Relaxed structures: AgGaTe2

A uniaxial stress strained AgGaTe2 along [110]. Positive strain is tensile. The atoms and the rest of the lattice relaxed, so that the only stress is the imposed one.

AgGaTe2 (I-42d), -1% uniaxial strain along [110], relaxed in HSE06 (VASP):
{"group": "Fdd2", "cell": {"a": 8.925, "b": 9.014, "c": 12.225}, "sites": [["Ag", "8a", 0, 0, 0.0008], ["Ga", "8a", 0, 0, 0.5002], ["Te", "16b", 0.0099, 0.2396, 0.6245]]}

AgGaTe2 (I-42d), -1% uniaxial strain along [110], relaxed in PBEsol (VASP):
{"group": "Fdd2", "cell": {"a": 8.778, "b": 8.868, "c": 12.219}, "sites": [["Ag", "8a", 0, 0, 0.0008], ["Ga", "8a", 0, 0, 0.5002], ["Te", "16b", 0.0063, 0.2433, 0.6245]]}

AgGaTe2 (I-42d), -1% uniaxial strain along [110], relaxed in r2SCAN (VASP):
{"group": "Fdd2", "cell": {"a": 8.899, "b": 8.988, "c": 12.219}, "sites": [["Ag", "8a", 0, 0, 0.0009], ["Ga", "8a", 0, 0, 0.5001], ["Te", "16b", 0.0089, 0.2405, 0.6245]]}

AgGaTe2 (I-42d), -0.5% uniaxial strain along [110], relaxed in HSE06 (VASP):
{"group": "Fdd2", "cell": {"a": 8.97, "b": 9.014, "c": 12.185}, "sites": [["Ag", "8a", 0, 0, 0.0004], ["Ga", "8a", 0, 0, 0.5001], ["Te", "16b", 0.0101, 0.2396, 0.6248]]}

AgGaTe2 (I-42d), -0.5% uniaxial strain along [110], relaxed in PBEsol (VASP):
{"group": "Fdd2", "cell": {"a": 8.822, "b": 8.867, "c": 12.179}, "sites": [["Ag", "8a", 0, 0, 0.0004], ["Ga", "8a", 0, 0, 0.5001], ["Te", "16b", 0.0065, 0.2433, 0.6247]]}

AgGaTe2 (I-42d), -0.5% uniaxial strain along [110], relaxed in r2SCAN (VASP):
{"group": "Fdd2", "cell": {"a": 8.944, "b": 8.989, "c": 12.177}, "sites": [["Ag", "8a", 0, 0, 0.0004], ["Ga", "8a", 0, 0, 0.5001], ["Te", "16b", 0.0092, 0.2406, 0.6247]]}

AgGaTe2 (I-42d), +0.5% uniaxial strain along [110], relaxed in HSE06 (VASP):
{"group": "Fdd2", "cell": {"a": 9.015, "b": 9.06, "c": 12.108}, "sites": [["Ag", "8a", 0, 0, 0.2504], ["Ga", "8a", 0, 0, 0.7501], ["Te", "16b", 0.0104, 0.2394, 0.8748]]}

AgGaTe2 (I-42d), +0.5% uniaxial strain along [110], relaxed in PBEsol (VASP):
{"group": "Fdd2", "cell": {"a": 8.866, "b": 8.911, "c": 12.098}, "sites": [["Ag", "8a", 0, 0, 0.2504], ["Ga", "8a", 0, 0, 0.7501], ["Te", "16b", 0.0066, 0.2432, 0.8747]]}

AgGaTe2 (I-42d), +0.5% uniaxial strain along [110], relaxed in r2SCAN (VASP):
{"group": "Fdd2", "cell": {"a": 8.99, "b": 9.034, "c": 12.095}, "sites": [["Ag", "8a", 0, 0, 0.2503], ["Ga", "8a", 0, 0, 0.7502], ["Te", "16b", 0.0094, 0.2405, 0.8748]]}

AgGaTe2 (I-42d), +1% uniaxial strain along [110], relaxed in HSE06 (VASP):
{"group": "Fdd2", "cell": {"a": 9.016, "b": 9.105, "c": 12.068}, "sites": [["Ag", "8a", 0, 0, 0.2507], ["Ga", "8a", 0, 0, 0.7503], ["Te", "16b", 0.0104, 0.2392, 0.8745]]}

AgGaTe2 (I-42d), +1% uniaxial strain along [110], relaxed in PBEsol (VASP):
{"group": "Fdd2", "cell": {"a": 8.866, "b": 8.955, "c": 12.056}, "sites": [["Ag", "8a", 0, 0, 0.2507], ["Ga", "8a", 0, 0, 0.7503], ["Te", "16b", 0.0067, 0.2431, 0.8745]]}

AgGaTe2 (I-42d), +1% uniaxial strain along [110], relaxed in r2SCAN (VASP):
{"group": "Fdd2", "cell": {"a": 8.991, "b": 9.079, "c": 12.053}, "sites": [["Ag", "8a", 0, 0, 0.2506], ["Ga", "8a", 0, 0, 0.7504], ["Te", "16b", 0.0094, 0.2403, 0.8745]]}

AgGaTe2 (I-42d), +1% uniaxial strain along [110], other dimensions held, relaxed in HSE06 (VASP):
{"group": "Fdd2", "cell": {"a": 9.015, "b": 9.105, "c": 12.146}, "sites": [["Ag", "8a", 0, 0, 0.2507], ["Ga", "8a", 0, 0, 0.7502], ["Te", "16b", 0.0104, 0.2391, 0.8745]]}

AgGaTe2 (I-42d), +1% uniaxial strain along [110], other dimensions held, relaxed in PBEsol (VASP):
{"group": "Fdd2", "cell": {"a": 8.867, "b": 8.955, "c": 12.139}, "sites": [["Ag", "8a", 0, 0, 0.2507], ["Ga", "8a", 0, 0, 0.7503], ["Te", "16b", 0.0066, 0.2431, 0.8745]]}

AgGaTe2 (I-42d), +1% uniaxial strain along [110], other dimensions held, relaxed in r2SCAN (VASP):
{"group": "Fdd2", "cell": {"a": 8.989, "b": 9.079, "c": 12.137}, "sites": [["Ag", "8a", 0, 0, 0.2506], ["Ga", "8a", 0, 0, 0.7503], ["Te", "16b", 0.0094, 0.2402, 0.8745]]}
